Trigonal CoCuGa3 from first principles

The starting structure is that of Ni2Ga3 (P-3m1), with Ni replaced by equal parts of Co and Cu in one ordered arrangement.

Structure relaxed by PBE in the program GPAW. Relaxed separately: the machine-learned potential SevenNet-0.

Computing times, on virtual CPUs of a shared server
Method | k-points | One run
PBE (GPAW) | 10×10×7 | 71 s on 2 CPUs
SevenNet-0 | n/a | under 1 s on 1 CPU
One run is the wall time to compute the 5-atom cell from scratch, at fixed geometry with those k-points, plus any analysis of its bands, orbitals and charges, which differs between methods.

The density of states is a broadened average over interpolated bands, and can be 20% or more from the value at the Fermi level itself. The properties listed below are for a state with no moment on Co.

{"space_group": "P3m1 (No. 156)", "abc_angstrom": [4.13, 4.13, 4.964], "angles": [90, 90, 120], "sites": [["Co", "1b", 0.3333, 0.6667, 0.1253], ["Cu", "1a", 0, 0, 0.8486], ["Ga", "1b", 0.3333, 0.6667, 0.6261], ["Ga", "1a", 0, 0, 0.3512], ["Ga", "1c", 0.6667, 0.3333, 0.0489]]}

Formation energy (eV/atom): PBE gives −0.225, SevenNet-0 gives −0.220
Volume per atom (Å³): PBE gives 14.67, SevenNet-0 gives 14.47
Bulk modulus (GPa): SevenNet-0 gives 110
Density of states at E_F (states/eV per atom): PBE gives 0.30

It has no band gap in PBE, and the states at the Fermi level are mainly Co d.

At 0 K, SevenNet-0 finds no imaginary vibration in a supercell of 40 atoms.